Computed properties of Pd6Zn2B (Fm-3m)

The starting structure is a calculated one from the Alexandria database (agm002362053).

Method
Structure relaxed by r2SCAN in our DFT code. Also run on that structure: the hybrid HSE06 (our DFT code). Relaxed separately: PBEsol (our DFT code) and the machine-learned potential PET-MAD-S 1.6.

Computing times, on virtual CPUs of a shared AMD EPYC server
Method | k-points | One run
r2SCAN (our DFT code) | 7×7×7 | 28 s on 1 CPU
r2SCAN (VASP) | 7×7×7 | not given
PBEsol (our DFT code) | 7×7×7 | 15 s on 1 CPU
r2SCAN+D3(BJ)-ATM (our DFT code) | 7×7×7 | 20 s on 1 CPU
HSE06 (our DFT code) | 7×7×7 | 34 s on 8 CPUs
PET-MAD-S 1.6 | n/a | under 1 s on 1 CPU
One run is the wall time to compute the 9-atom cell from scratch, at fixed geometry with those k-points, plus any analysis of its bands, orbitals and charges, which differs between methods.

HSE06 tends to make a metal's bands too wide and its moments too large, so a GGA is often nearer to measurement. The density of states is a broadened average over interpolated bands, and can be 20% or more from the value at the Fermi level itself.

Structure
The crystal is cubic (Fm-3m). Its primitive cell in extended XYZ format, in Å:
9
Lattice="0 3.9828 3.9828 3.9828 0 3.9828 3.9828 3.9828 0" pbc="T T T"
B 0 0 0
Zn 1.991 1.991 1.991
Zn 5.974 5.974 5.974
Pd 2.04 3.983 3.983
Pd 5.926 3.983 3.983
Pd 3.983 2.04 3.983
Pd 3.983 5.926 3.983
Pd 3.983 3.983 2.04
Pd 3.983 3.983 5.926

Properties
Property | Method and value
Formation energy (eV/atom) | r2SCAN gives −0.415, PBEsol gives −0.408, PET-MAD-S 1.6 gives −0.435
Volume per atom (Å³) | r2SCAN gives 14.04, PBEsol gives 13.76, PET-MAD-S 1.6 gives 14.06
Bulk modulus (GPa) | PBEsol gives 181, PET-MAD-S 1.6 gives 149
Density of states at E_F (states/eV per atom) | r2SCAN gives 0.38, HSE06 gives 0.22, PBEsol gives 0.53
Shear modulus (GPa) | PBEsol gives 52, PET-MAD-S 1.6 gives 58
Debye temperature from elasticity (K) | PBEsol gives 314, PET-MAD-S 1.6 gives 329

It has no band gap in r2SCAN. It has none in HSE06 either.

Stability
At 0 K, PBEsol finds it unstable, with imaginary vibration at the zone centre (down to 49i cm⁻¹).